Relaxed structures: CaY2Au2CuIn3

Films of CaY2Au2CuIn3 with (110) faces were cut to different thicknesses. Each has the bulk's composition, and bare surfaces. Indices refer to the conventional cell of the ordered crystal (Amm2). On the hexagonal axes of the simpler crystal in which Ca and Y aren't told apart, (110) is of the type {10-12}. The in-plane lattice was held at the bulk's, and all atoms relaxed.

CaY2Au2CuIn3 (Amm2), relaxed in PBEsol:
{"group": "Amm2", "cell": {"a": 3.708, "b": 13.449, "c": 7.783}, "sites": [["Au", "4e", 0.5, 0.1694, 0.0992], ["Ca", "2a", 0, 0, 0.0019], ["Cu", "2a", 0, 0, 0.5924], ["In", "2b", 0.5, 0, 0.3428], ["In", "4e", 0.5, 0.125, 0.7248], ["Y", "4d", 0, 0.2026, 0.395]]}

The (110) surface of CaY2Au2CuIn3 (Amm2), 3.6 Å film, relaxed in r2SCAN:
18
Lattice="7.8544 0 0 0 14.0715 0 0 0 16.2356" pbc="T T F"
Y 0.567 4.21 7.059
Ca 4.366 6.29 7.109
Y 0.567 8.37 7.059
In 5.71 13.326 7.185
In 1.962 1.494 7.384
In 1.962 11.086 7.384
Au 7.057 1.641 7.824
Au 7.057 10.939 7.824
Cu 3.149 13.326 7.918
Cu 7.076 6.29 8.318
Au 3.13 3.903 8.411
Au 3.13 8.677 8.411
In 5.89 4.051 8.852
In 5.89 8.53 8.852
In 1.783 6.29 9.05
Ca 0.439 13.326 9.126
Y 4.494 1.335 9.177
Y 4.494 11.246 9.177

The (110) surface of CaY2Au2CuIn3 (Amm2), 3.6 Å film, relaxed in PBEsol:
18
Lattice="7.7834 0 0 0 13.9509 0 0 0 16.2356" pbc="T T F"
Y 0.55 4.193 7.066
Ca 4.343 6.236 7.115
Y 0.55 8.28 7.066
In 5.674 13.212 7.18
In 1.939 1.491 7.39
In 1.938 10.981 7.389
Au 6.992 1.637 7.834
Au 6.992 10.835 7.835
Cu 3.127 13.212 7.879
Au 3.1 3.86 8.401
Cu 7.019 6.236 8.356
Au 3.1 8.613 8.401
In 5.83 4.005 8.846
In 5.83 8.467 8.847
In 1.783 6.236 9.055
Ca 0.452 13.211 9.12
Y 4.442 1.304 9.17
Y 4.442 11.168 9.169

The (110) surface of CaY2Au2CuIn3 (Amm2), 5.4 Å film, relaxed in r2SCAN:
27
Lattice="7.8544 0 0 0 14.0715 0 0 0 18.023" pbc="T T F"
Y 0.731 3.994 6.817
Au 7.137 11.48 6.755
In 2.214 11.658 6.835
Ca 4.191 6.662 7.178
In 5.144 13.557 7.181
In 2.152 1.166 7.707
Cu 7.146 6.388 7.716
Au 7.128 1.635 7.805
Y 0.583 9.068 7.877
In 5.873 4.188 8.347
Y 4.754 10.579 8.41
Au 3.109 3.772 8.526
In 1.551 6.042 9.012
Ca 0.045 13.077 9.012
Cu 3.13 13.077 9.012
Au 3.109 8.311 9.498
Y 4.754 1.504 9.614
In 5.873 7.895 9.676
Y 0.583 3.015 10.146
Au 7.128 10.448 10.218
Cu 7.146 5.695 10.307
In 2.152 10.917 10.316
Ca 4.191 5.421 10.845
In 5.144 12.597 10.842
In 2.214 0.425 11.188
Y 0.731 8.09 11.206
Au 7.137 0.603 11.268

The (110) surface of CaY2Au2CuIn3 (Amm2), 5.4 Å film, relaxed in PBEsol:
27
Lattice="7.7834 0 0 0 13.9509 0 0 0 18.023" pbc="T T F"
Y 0.722 3.962 6.83
Au 7.071 11.361 6.785
In 2.188 11.57 6.854
Ca 4.146 6.625 7.204
In 5.119 13.439 7.194
In 2.132 1.148 7.719
Cu 7.072 6.341 7.738
Au 7.063 1.616 7.807
Y 0.58 8.991 7.914
In 5.809 4.141 8.317
Y 4.715 10.486 8.421
Au 3.077 3.733 8.512
In 1.54 5.99 9.012
Ca 0.051 12.965 9.012
Cu 3.123 12.965 9.012
Au 3.077 8.246 9.511
Y 4.715 1.493 9.602
In 5.809 7.838 9.706
Y 0.58 2.989 10.109
Au 7.063 10.363 10.216
Cu 7.072 5.638 10.285
In 2.132 10.832 10.304
Ca 4.146 5.354 10.819
In 5.119 12.491 10.829
In 2.188 0.409 11.169
Au 7.071 0.618 11.238
Y 0.722 8.018 11.193

The (110) surface of CaY2Au2CuIn3 (Amm2), 7.1 Å film, relaxed in r2SCAN:
36
Lattice="7.8544 0 0 0 14.0715 0 0 0 19.8104" pbc="T T F"
Y 0.643 3.875 6.72
Au 7.159 11.562 6.806
In 2.345 12.055 6.942
Ca 4.153 6.622 7.061
In 5.025 13.623 7.224
Cu 7.107 6.385 7.469
In 2.163 1.055 7.661
Au 7.057 1.588 7.853
Y 0.687 9.218 7.898
Au 3.077 3.802 8.289
In 5.881 4.22 8.313
Y 4.842 10.585 8.399
In 1.42 6.115 8.796
Ca 0.032 13.083 9.117
Au 3.184 8.314 9.383
Cu 3.223 13.103 9.394
In 6.051 7.765 9.468
Y 4.676 1.617 9.711
Y 0.748 2.933 10.099
In 2.124 10.857 10.343
Cu 7.15 5.519 10.416
Au 7.112 10.308 10.427
Ca 3.96 5.539 10.693
In 5.347 12.507 11.015
Y 0.914 8.037 11.412
In 1.954 0.33 11.497
Au 7.005 0.748 11.521
Y 4.614 9.403 11.912
Au 3.129 2.962 11.957
In 6.09 3.495 12.15
Cu 3.179 12.236 12.341
In 1.098 4.999 12.586
Ca 0.225 12 12.749
In 6.272 6.567 12.868
Au 3.232 7.059 13.004
Y 4.57 0.675 13.09

The (110) surface of CaY2Au2CuIn3 (Amm2), 7.1 Å film, relaxed in PBEsol:
36
Lattice="7.7834 0 0 0 13.9509 0 0 0 19.8104" pbc="T T F"
Y 0.642 3.85 6.746
Au 7.109 11.471 6.842
In 2.303 11.917 6.972
Ca 4.098 6.558 7.093
In 5.009 13.494 7.253
Cu 7.04 6.349 7.459
In 2.137 1.051 7.7
Au 7.005 1.579 7.872
Y 0.669 9.124 7.921
Au 3.05 3.766 8.309
In 5.836 4.187 8.336
Y 4.8 10.484 8.41
In 1.39 6.057 8.829
Ca 0.032 12.973 9.135
Au 3.153 8.238 9.405
Cu 3.192 13.001 9.371
In 5.998 7.689 9.486
Y 4.64 1.6 9.71
Y 0.748 2.912 10.1
In 2.106 10.773 10.325
Cu 7.084 5.461 10.44
Au 7.045 10.224 10.406
Ca 3.924 5.489 10.676
In 5.282 12.405 10.982
Y 0.908 7.978 11.401
In 1.945 0.324 11.475
Au 6.942 0.745 11.502
Au 3.113 2.932 11.938
Y 4.561 9.338 11.889
In 6.028 3.46 12.111
Cu 3.148 12.113 12.351
In 1.118 4.968 12.557
Ca 0.206 11.904 12.718
In 6.194 6.545 12.839
Au 3.217 6.992 12.968
Y 4.534 0.661 13.064
